Relaxed structures from a DFT study of S on C's site in C (Fd-3m); neutral

They can include metastable forms, forms that only their symmetry keeps from distorting, and reference structures, such as a clean host or a free molecule. Many lattices were held, and may come from another functional.

A supercell with the defect (63 C and 1 S atoms), relaxed in r2SCAN:
64
Lattice="0 0 7.1222 0 -7.1222 0 7.1222 0 0" pbc="T T T"
C 4.007 -6.673 0.441
C 2.232 -4.889 0.436
C 5.764 -4.848 0.447
C 0.448 -3.114 0.441
C 4.001 -3.12 0.442
C 2.273 -1.357 0.447
C 5.76 -1.361 0.417
S 0.276 -6.845 0.613
C 3.124 -5.784 1.332
C 1.337 -3.997 1.332
C 4.881 -3.986 1.333
C 3.135 -2.24 1.333
C 6.686 -2.222 1.325
C 4.899 -0.435 1.325
C 6.58 -5.632 1.432
C 1.489 -0.541 1.432
C 2.273 -6.679 2.247
C 4.002 -4.89 2.228
C 0.442 -4.848 2.247
C 2.231 -3.119 2.228
C 5.788 -3.105 2.223
C 4.016 -1.333 2.223
C 5.76 -6.649 2.251
C 0.472 -1.361 2.251
C 1.338 -5.783 3.119
C 4.872 -5.778 3.14
C 3.116 -4.005 3.114
C 6.678 -3.986 3.131
C 1.343 -2.249 3.14
C 4.902 -2.219 3.109
C 3.135 -0.443 3.131
C 6.686 -0.435 3.112
C 0.448 -6.673 4.004
C 4.001 -6.674 4.011
C 2.226 -4.895 4.006
C 5.783 -4.89 4.009
C 0.447 -3.12 4.011
C 4.008 -3.113 4.003
C 2.231 -1.338 4.009
C 5.788 -1.333 3.995
C 3.119 -5.791 4.892
C 6.679 -5.784 4.887
C 1.33 -4.002 4.892
C 4.897 -4.005 4.895
C 3.116 -2.224 4.895
C 6.678 -2.24 4.876
C 1.337 -0.442 4.887
C 4.881 -0.443 4.876
C 5.764 -6.679 5.739
C 0.442 -1.357 5.739
C 2.232 -6.668 5.779
C 0.453 -4.889 5.779
C 4.005 -4.895 5.785
C 2.226 -3.116 5.785
C 5.783 -3.119 5.78
C 4.002 -1.338 5.78
C 6.58 -0.541 6.522
C 1.402 -5.719 6.61
C 4.893 -5.783 6.673
C 3.119 -4.002 6.681
C 6.679 -3.997 6.675
C 1.338 -2.228 6.673
C 4.872 -2.249 6.668
C 3.124 -0.442 6.675

A supercell with the defect (215 C and 1 S atoms), relaxed in r2SCAN:
216
Lattice="0 0 10.6834 0 -10.6834 0 10.6834 0 0" pbc="T T T"
C 4.013 -10.237 0.444
C 7.56 -10.237 0.442
C 5.787 -8.455 0.444
C 2.241 -8.443 0.431
C 9.322 -8.413 0.447
C 0.446 -6.671 0.444
C 4.015 -6.669 0.443
C 7.557 -6.666 0.446
C 2.228 -4.896 0.445
C 5.785 -4.898 0.444
C 9.347 -4.895 0.444
C 0.447 -3.122 0.443
C 4.018 -3.127 0.446
C 7.554 -3.129 0.44
C 9.313 -1.368 0.419
C 5.788 -1.337 0.444
C 2.273 -1.361 0.45
S 0.282 -10.41 0.609
C 3.128 -9.347 1.333
C 6.674 -9.345 1.336
C 1.336 -7.557 1.332
C 4.899 -7.563 1.335
C 8.435 -7.544 1.338
C 3.12 -5.784 1.335
C 6.673 -5.781 1.335
C 10.237 -5.782 1.337
C 1.339 -4.009 1.337
C 4.902 -4.011 1.336
C 8.456 -4.007 1.334
C 3.14 -2.249 1.339
C 6.676 -2.228 1.334
C 10.246 -2.229 1.328
C 4.902 -0.446 1.337
C 8.451 -0.438 1.328
C 10.138 -9.212 1.436
C 1.484 -0.541 1.441
C 5.788 -10.237 2.227
C 4.011 -8.455 2.225
C 7.555 -8.451 2.233
C 2.228 -6.674 2.225
C 5.786 -6.673 2.227
C 9.342 -6.665 2.231
C 0.446 -4.895 2.227
C 4.01 -4.898 2.227
C 7.566 -4.894 2.226
C 2.233 -3.128 2.234
C 5.79 -3.118 2.226
C 9.351 -3.116 2.223
C 4.02 -1.341 2.233
C 7.567 -1.333 2.222
C 2.278 -10.24 2.255
C 9.313 -10.214 2.26
C 0.443 -8.413 2.251
C 0.472 -1.368 2.26
C 1.339 -9.346 3.127
C 4.9 -9.347 3.119
C 8.426 -9.338 3.148
C 3.118 -7.566 3.115
C 6.672 -7.562 3.119
C 10.235 -7.544 3.139
C 1.337 -5.784 3.118
C 4.897 -5.786 3.117
C 8.455 -5.78 3.119
C 3.121 -4.012 3.119
C 6.679 -4.005 3.116
C 10.24 -4.007 3.118
C 4.904 -2.229 3.12
C 8.461 -2.222 3.112
C 3.143 -0.448 3.142
C 6.676 -0.444 3.118
C 10.246 -0.438 3.123
C 1.346 -2.257 3.15
C 0.448 -10.237 4.014
C 4.02 -10.24 4.019
C 7.554 -10.234 4.019
C 2.229 -8.455 4.009
C 5.785 -8.455 4.009
C 9.341 -8.451 4.018
C 0.445 -6.666 4.017
C 4.007 -6.676 4.006
C 7.566 -6.674 4.008
C 2.228 -4.899 4.009
C 5.788 -4.896 4.006
C 9.348 -4.894 4.007
C 0.451 -3.129 4.02
C 4.01 -3.118 4.008
C 7.57 -3.114 4.004
C 2.234 -1.343 4.02
C 5.79 -1.336 4.008
C 9.351 -1.333 4.007
C 3.12 -9.347 4.9
C 6.67 -9.347 4.904
C 10.238 -9.345 4.9
C 1.336 -7.564 4.899
C 4.896 -7.566 4.897
C 8.455 -7.562 4.902
C 3.117 -5.787 4.897
C 6.677 -5.785 4.897
C 10.238 -5.781 4.901
C 1.336 -4.013 4.904
C 4.898 -4.007 4.897
C 8.458 -4.005 4.895
C 3.122 -2.228 4.903
C 6.679 -2.226 4.895
C 10.24 -2.228 4.898
C 1.339 -0.446 4.9
C 4.903 -0.445 4.902
C 8.456 -0.444 4.897
C 2.229 -10.238 5.787
C 5.786 -10.238 5.788
C 9.347 -10.237 5.785
C 0.446 -8.455 5.787
C 4.008 -8.456 5.787
C 7.565 -8.455 5.788
C 2.228 -6.676 5.787
C 5.787 -6.676 5.787
C 9.347 -6.673 5.788
C 0.447 -4.898 5.788
C 4.008 -4.897 5.787
C 7.567 -4.896 5.786
C 2.228 -3.119 5.789
C 5.788 -3.116 5.786
C 9.347 -3.118 5.784
C 0.446 -1.337 5.786
C 4.01 -1.337 5.789
C 7.566 -1.336 5.784
C 1.338 -9.345 6.673
C 4.899 -9.347 6.674
C 8.455 -9.347 6.674
C 3.117 -7.565 6.676
C 6.677 -7.566 6.678
C 10.239 -7.563 6.674
C 1.335 -5.784 6.674
C 4.897 -5.786 6.677
C 8.457 -5.786 6.676
C 3.117 -4.006 6.678
C 6.676 -4.007 6.675
C 10.238 -4.011 6.671
C 1.336 -2.228 6.675
C 4.897 -2.226 6.677
C 8.454 -2.229 6.67
C 3.12 -0.444 6.675
C 6.671 -0.445 6.671
C 10.236 -0.446 6.672
C 0.446 -10.237 7.56
C 4.015 -10.237 7.559
C 7.555 -10.24 7.554
C 2.229 -8.455 7.561
C 5.787 -8.456 7.566
C 9.349 -8.455 7.563
C 0.447 -6.669 7.559
C 4.007 -6.676 7.567
C 7.567 -6.676 7.566
C 2.227 -4.896 7.566
C 5.787 -4.897 7.566
C 9.347 -4.898 7.564
C 0.444 -3.127 7.556
C 4.007 -3.116 7.567
C 7.565 -3.118 7.564
C 2.228 -1.335 7.564
C 5.785 -1.337 7.563
C 9.341 -1.341 7.553
C 3.13 -9.35 8.443
C 10.241 -9.347 8.446
C 1.333 -7.553 8.443
C 10.234 -2.249 8.434
C 1.335 -0.442 8.446
C 8.431 -0.448 8.431
C 6.674 -9.347 8.454
C 4.898 -7.565 8.456
C 8.459 -7.566 8.456
C 3.117 -5.785 8.457
C 6.676 -5.787 8.456
C 10.239 -5.784 8.454
C 1.336 -4.008 8.455
C 4.895 -4.006 8.457
C 8.455 -4.012 8.452
C 3.117 -2.224 8.457
C 6.671 -2.228 8.452
C 4.899 -0.444 8.453
C 2.241 -10.225 9.333
C 5.787 -10.238 9.345
C 9.318 -10.24 9.296
C 4.012 -8.455 9.345
C 7.565 -8.455 9.345
C 0.459 -8.443 9.333
C 2.229 -6.671 9.345
C 5.787 -6.676 9.346
C 9.349 -6.674 9.345
C 0.446 -4.896 9.345
C 4.007 -4.896 9.346
C 7.565 -4.899 9.345
C 2.228 -3.117 9.346
C 5.785 -3.119 9.345
C 9.34 -3.128 9.34
C 0.44 -1.361 9.3
C 4.01 -1.335 9.346
C 7.554 -1.343 9.339
C 10.132 -0.541 10.089
C 1.423 -9.259 10.15
C 4.9 -9.345 10.236
C 8.447 -9.346 10.234
C 3.13 -7.553 10.24
C 6.674 -7.564 10.237
C 10.241 -7.557 10.238
C 1.338 -5.783 10.236
C 4.899 -5.784 10.238
C 8.456 -5.784 10.237
C 3.119 -4.008 10.238
C 6.67 -4.013 10.237
C 10.237 -4.009 10.235
C 8.423 -2.257 10.227
C 1.336 -2.233 10.238
C 4.899 -2.228 10.237
C 3.127 -0.442 10.239
C 6.673 -0.446 10.234

A supercell with the defect (63 C and 1 S atoms), relaxed in HSE06 with r2SCAN's correction to the forces for the k-mesh:
64
Lattice="0 0 7.0868 0 -7.0868 0 7.0868 0 0" pbc="T T T"
C 3.99 -6.64 0.438
C 2.221 -4.868 0.437
C 5.736 -4.824 0.442
C 0.448 -3.099 0.438
C 3.982 -3.107 0.44
C 2.264 -1.353 0.442
C 5.735 -1.354 0.413
S 0.269 -6.819 0.617
C 3.109 -5.754 1.327
C 1.331 -3.976 1.327
C 4.856 -3.965 1.328
C 3.121 -2.229 1.328
C 6.654 -2.209 1.319
C 4.876 -0.431 1.319
C 6.546 -5.596 1.427
C 1.489 -0.539 1.427
C 2.264 -6.645 2.237
C 5.735 -6.616 2.238
C 3.985 -4.866 2.217
C 0.444 -4.824 2.237
C 2.222 -3.104 2.217
C 5.762 -3.089 2.211
C 0.473 -1.354 2.238
C 3.999 -1.326 2.211
C 1.332 -5.753 3.104
C 4.848 -5.748 3.125
C 3.101 -3.984 3.101
C 6.645 -3.965 3.116
C 1.337 -2.237 3.125
C 4.878 -2.207 3.095
C 3.121 -0.44 3.116
C 6.654 -0.431 3.096
C 0.448 -6.64 3.983
C 3.982 -6.642 3.991
C 2.217 -4.872 3.987
C 5.756 -4.866 3.988
C 0.446 -3.107 3.991
C 3.991 -3.098 3.982
C 2.222 -1.333 3.988
C 5.762 -1.326 3.974
C 3.102 -5.762 4.871
C 6.645 -5.754 4.863
C 1.324 -3.983 4.871
C 4.872 -3.984 4.872
C 3.101 -2.213 4.872
C 6.645 -2.229 4.852
C 1.331 -0.44 4.863
C 4.856 -0.44 4.852
C 5.736 -6.645 5.708
C 0.444 -1.353 5.708
C 2.221 -6.64 5.752
C 0.448 -4.868 5.752
C 3.986 -4.872 5.756
C 2.217 -3.103 5.756
C 5.756 -3.104 5.75
C 3.985 -1.333 5.75
C 6.546 -0.539 6.484
C 4.869 -5.753 6.64
C 1.383 -5.702 6.589
C 3.102 -3.983 6.649
C 6.645 -3.976 6.642
C 1.332 -2.216 6.64
C 4.848 -2.237 6.636
C 3.109 -0.44 6.642

A supercell with the defect (63 C and 1 S atoms), relaxed in PBEsol with r2SCAN's correction to the forces for the k-mesh:
64
Lattice="0 0 7.1099 0 -7.1099 0 7.1099 0 0" pbc="T T T"
C 4.001 -6.657 0.445
C 5.767 -4.881 0.44
C 0.446 -3.097 0.443
C 3.996 -3.123 0.446
C 5.732 -1.341 0.393
S 0.436 -6.844 0.452
C 2.226 -4.893 0.455
C 2.266 -1.337 0.483
C 1.33 -3.997 1.333
C 4.891 -3.988 1.33
C 3.135 -2.234 1.345
C 6.687 -2.185 1.312
C 4.886 -0.438 1.322
C 3.132 -5.77 1.352
C 6.604 -5.731 1.395
C 1.548 -0.496 1.548
C 5.764 -6.673 2.235
C 0.449 -4.881 2.232
C 4.013 -4.879 2.227
C 2.231 -3.117 2.229
C 5.791 -3.087 2.207
C 4.015 -1.332 2.228
C 2.305 -6.655 2.306
C 0.496 -1.341 2.267
C 1.345 -5.768 3.131
C 4.877 -5.774 3.122
C 3.114 -3.996 3.117
C 6.669 -3.988 3.107
C 1.346 -2.238 3.132
C 4.896 -2.215 3.103
C 6.676 -0.438 3.113
C 3.151 -0.437 3.153
C 0.444 -6.657 3.997
C 4.001 -6.663 3.998
C 2.224 -4.88 4.012
C 5.772 -4.879 3.986
C 0.443 -3.123 4.002
C 4.001 -3.105 3.998
C 2.232 -1.335 4.012
C 5.771 -1.332 3.983
C 4.846 -0.437 4.848
C 3.115 -5.774 4.883
C 6.646 -5.77 4.867
C 1.326 -3.994 4.9
C 4.882 -3.996 4.884
C 3.102 -2.219 4.897
C 6.654 -2.234 4.864
C 1.324 -0.441 4.883
C 5.692 -6.655 5.693
C 0.405 -1.337 5.733
C 2.239 -6.677 5.759
C 0.434 -4.893 5.772
C 3.987 -4.88 5.774
C 2.209 -3.096 5.79
C 5.77 -3.117 5.768
C 3.987 -1.335 5.766
C 6.451 -0.496 6.45
C 1.386 -5.771 6.612
C 4.868 -5.768 6.654
C 3.099 -3.994 6.673
C 6.666 -3.997 6.669
C 1.313 -2.183 6.685
C 4.867 -2.238 6.653
C 3.116 -0.441 6.674

A supercell with the defect (63 C and 1 S atoms), relaxed in PBEsol with r2SCAN's correction to the forces for the k-mesh:
64
Lattice="0 0 7.1099 0 -7.1099 0 7.1099 0 0" pbc="T T T"
C 4.002 -6.662 0.439
C 2.229 -4.883 0.44
C 5.754 -4.839 0.444
C 0.45 -3.109 0.439
C 3.995 -3.117 0.441
C 2.272 -1.358 0.444
C 5.754 -1.357 0.416
S 0.278 -6.834 0.611
C 3.12 -5.774 1.332
C 1.334 -3.988 1.332
C 4.872 -3.977 1.333
C 3.131 -2.237 1.333
C 6.676 -2.215 1.323
C 4.894 -0.432 1.323
C 6.565 -5.611 1.434
C 1.497 -0.544 1.434
C 2.272 -6.667 2.245
C 5.754 -6.639 2.244
C 3.997 -4.882 2.224
C 0.444 -4.839 2.245
C 2.23 -3.114 2.224
C 5.781 -3.099 2.218
C 0.473 -1.357 2.244
C 4.012 -1.331 2.218
C 1.336 -5.772 3.115
C 4.863 -5.766 3.136
C 3.111 -3.998 3.111
C 6.666 -3.977 3.127
C 1.342 -2.245 3.136
C 4.894 -2.215 3.105
C 3.131 -0.442 3.127
C 6.676 -0.432 3.105
C 0.45 -6.662 3.996
C 3.995 -6.664 4.004
C 2.224 -4.888 4
C 5.774 -4.882 4.001
C 0.448 -3.117 4.004
C 4.003 -3.108 3.995
C 2.23 -1.337 4.001
C 5.781 -1.331 3.986
C 3.112 -5.78 4.887
C 6.666 -5.774 4.879
C 1.328 -3.997 4.887
C 4.888 -3.998 4.888
C 3.111 -2.22 4.888
C 6.666 -2.237 4.868
C 1.334 -0.442 4.879
C 4.872 -0.442 4.868
C 5.754 -6.667 5.726
C 0.444 -1.358 5.726
C 2.229 -6.663 5.77
C 0.449 -4.883 5.77
C 3.998 -4.888 5.775
C 2.224 -3.113 5.775
C 5.774 -3.114 5.769
C 3.997 -1.337 5.769
C 6.565 -0.544 6.502
C 1.392 -5.716 6.607
C 4.884 -5.772 6.662
C 3.112 -3.997 6.671
C 6.666 -3.988 6.664
C 1.336 -2.225 6.662
C 4.863 -2.245 6.657
C 3.12 -0.442 6.664
